Relaxed structures: Y3ScAl4

In Y3ScAl4, every Al atom was replaced by Ga or In. Each began in the structure of Y3ScAl4, and the atoms and the lattice relaxed within its symmetry.

Y3ScGa4 (Im-3m), relaxed in PBEsol (VASP):
{"group": "Im-3m", "cell": {"a": 6.952}, "sites": [["Ga", "8c", 0.25, 0.25, 0.25], ["Sc", "2a", 0, 0, 0], ["Y", "6b", 0, 0, 0.5]]}

Y3ScIn4 (Im-3m), relaxed in PBEsol (VASP):
{"group": "Im-3m", "cell": {"a": 7.326}, "sites": [["In", "8c", 0.25, 0.25, 0.25], ["Sc", "2a", 0, 0, 0], ["Y", "6b", 0, 0, 0.5]]}

Y3ScIn4 (Im-3m), held on the lattice of Y3ScAl4, relaxed in r2SCAN (VASP):
{"group": "Im-3m", "cell": {"a": 7.1}, "sites": [["In", "8c", 0.25, 0.25, 0.25], ["Sc", "2a", 0, 0, 0], ["Y", "6b", 0, 0, 0.5]]}

Y3ScIn4 (Im-3m), held on the lattice of Y3ScAl4, relaxed in PBEsol (VASP):
{"group": "Im-3m", "cell": {"a": 7.028}, "sites": [["In", "8c", 0.25, 0.25, 0.25], ["Sc", "2a", 0, 0, 0], ["Y", "6b", 0, 0, 0.5]]}
